Relaxed structures: Nb3MoCo2Cu2

In Nb3MoCo2Cu2, a fraction x of the Co atoms was replaced by Ni. Every composition used one cell of 16 atoms with 4 of these sites, and the atoms and the lattice relaxed.

Nb3MoCo2Cu2 (P4mm), relaxed in PBEsol:
{"group": "P4mm", "cell": {"a": 4.39, "c": 5.813}, "sites": [["Co", "2c", 0, 0.5, 0.1226], ["Cu", "1a", 0, 0, 0.8887], ["Cu", "1b", 0.5, 0.5, 0.9018], ["Mo", "1b", 0.5, 0.5, 0.3422], ["Nb", "1a", 0, 0, 0.331], ["Nb", "2c", 0, 0.5, 0.6455]]}

Nb3MoCoNiCu2 (Pmm2), spin-polarized, relaxed in r2SCAN:
{"group": "Pmm2", "cell": {"a": 4.511, "b": 4.532, "c": 5.653}, "sites": [["Co", "1c", 0.5, 0, 0.1141], ["Cu", "1a", 0, 0, 0.8994], ["Cu", "1d", 0.5, 0.5, 0.8837], ["Mo", "1a", 0, 0, 0.3604], ["Nb", "1b", 0, 0.5, 0.6479], ["Nb", "1c", 0.5, 0, 0.643], ["Nb", "1d", 0.5, 0.5, 0.3388], ["Ni", "1b", 0, 0.5, 0.1126]]}

Nb3MoCoNiCu2 (Pmm2), spin-polarized, relaxed in PBEsol:
{"group": "Pmm2", "cell": {"a": 4.448, "b": 4.468, "c": 5.667}, "sites": [["Co", "1c", 0.5, 0, 0.1279], ["Cu", "1a", 0, 0, 0.8997], ["Cu", "1d", 0.5, 0.5, 0.8851], ["Mo", "1a", 0, 0, 0.3534], ["Nb", "1b", 0, 0.5, 0.6422], ["Nb", "1c", 0.5, 0, 0.6472], ["Nb", "1d", 0.5, 0.5, 0.3361], ["Ni", "1b", 0, 0.5, 0.1084]]}

Nb6Mo2CoNi3Cu4 (Fmm2), spin-polarized, unstable to distortion according to a learned potential, relaxed in PBEsol:
{"group": "Fmm2", "cell": {"a": 8.945, "b": 8.986, "c": 11.245}, "sites": [["Co", "4a", 0, 0, 0.6875], ["Cu", "8c", 0, 0.2487, 0.3081], ["Cu", "8d", 0.2485, 0, 0.2998], ["Mo", "8d", 0.2468, 0, 0.5706], ["Nb", "4a", 0, 0, 0.4281], ["Nb", "4a", 0, 0, 0.9264], ["Nb", "8b", 0.25, 0.25, 0.4288], ["Nb", "8c", 0, 0.2499, 0.5819], ["Ni", "4a", 0, 0, 0.1909], ["Ni", "8b", 0.25, 0.25, 0.1943]]}

Nb3MoNi2Cu2 (P4mm), relaxed in r2SCAN:
{"group": "P4mm", "cell": {"a": 4.525, "c": 5.635}, "sites": [["Cu", "1a", 0, 0, 0.8825], ["Cu", "1b", 0.5, 0.5, 0.9023], ["Mo", "1b", 0.5, 0.5, 0.3635], ["Nb", "1a", 0, 0, 0.334], ["Nb", "2c", 0, 0.5, 0.6443], ["Ni", "2c", 0, 0.5, 0.1145]]}

Nb3MoNi2Cu2 (P4mm), relaxed in PBEsol:
{"group": "P4mm", "cell": {"a": 4.5, "c": 5.594}, "sites": [["Cu", "1a", 0, 0, 0.9014], ["Cu", "1b", 0.5, 0.5, 0.8829], ["Mo", "1a", 0, 0, 0.3635], ["Nb", "1b", 0.5, 0.5, 0.3363], ["Nb", "2c", 0, 0.5, 0.643], ["Ni", "2c", 0, 0.5, 0.1149]]}
